Computed properties of Ti6TlSnC2 (Fm-3m)

Ti6TlSnC2 was modelled from Ti3AlC (Pm-3m) by replacing Al by Sn, then replacing 50% of the Sn by Tl in an ordered pattern.

How was it computed?
Structure relaxed by r2SCAN in our DFT code. Relaxed separately: the hybrid HSE06 (our DFT code) and PBEsol (our DFT code).

Computing times, on virtual CPUs of a shared AMD EPYC server
Method | k-points | One run
r2SCAN (our DFT code) | 7×7×7 | 20 s on 1 CPU
r2SCAN (VASP) | 7×7×7 | not given
PBEsol (our DFT code) | 7×7×7 | 16 s on 1 CPU
MGGAC (VASP) | 7×7×7 | not given
rSCAN (GPAW) | 7×7×7 | not given
HSE06 (our DFT code) | 7×7×7 | 31 s on 8 CPUs
HSEsol (our DFT code) | 7×7×7 | 26 s on 8 CPUs
RPA@r2SCAN (VASP) | n/a | not given
One run is the wall time to compute the 10-atom cell from scratch, at fixed geometry with those k-points, plus any analysis of its bands, orbitals and charges, which differs between methods. The RPA's time for a cell covers about twenty starts of its program, on the primitive cell and several k-meshes, which count as one run.

The formation energy's elemental references include diamond-cubic C. HSE06 tends to make a metal's bands too wide and its moments too large, so a GGA is often nearer to measurement. The density of states is a broadened average over interpolated bands, and can be 20% or more from the value at the Fermi level itself.

Where are the atoms?
{"space_group": "Fm-3m (No. 225)", "abc_angstrom": [8.467, 8.467, 8.467], "angles": [90, 90, 90], "sites": [["C", "8c", 0.25, 0.25, 0.25], ["Tl", "4a", 0, 0, 0], ["Sn", "4b", 0, 0, 0.5], ["Ti", "24d", 0, 0.25, 0.25]]}

What does the calculation predict?
Property | Method and value
Formation energy (eV/atom) | r2SCAN gives −0.628, HSE06 gives −0.604, PBEsol gives −0.619
Volume per atom (Å³) | r2SCAN gives 15.17, HSE06 gives 14.94, PBEsol gives 14.83
Bulk modulus (GPa) | r2SCAN gives 158, HSE06 gives 167, PBEsol gives 161
Density of states within 0.4 eV of E_F (states/eV per atom) | r2SCAN gives 0.86, HSE06 gives 0.55, PBEsol gives 0.87
Shear modulus (GPa) | r2SCAN gives 74, HSE06 gives 69, PBEsol gives 82

It has no band gap in r2SCAN, and the states at the Fermi level are mainly Ti d. It has none in HSE06 or HSEsol either.

What is known of its stability?
At 0 K, PBEsol finds no imaginary vibration at the zone centre. Its r2SCAN energy of mixing from Ti3SnC and Ti3TlC in the Pm-3m structure is −10 meV/atom. The RPA's numerical error is about 5 meV per atom in a crystal with a clear gap and 15 in one without, or at times three times that, so it doesn't resolve smaller differences. In RPA@r2SCAN (VASP), at the r2SCAN geometry, this crystal's formation energy from the elements is −0.572 eV/atom, and its energy of mixing from Ti3SnC and Ti3TlC in the Pm-3m structure is −8.2 meV/atom.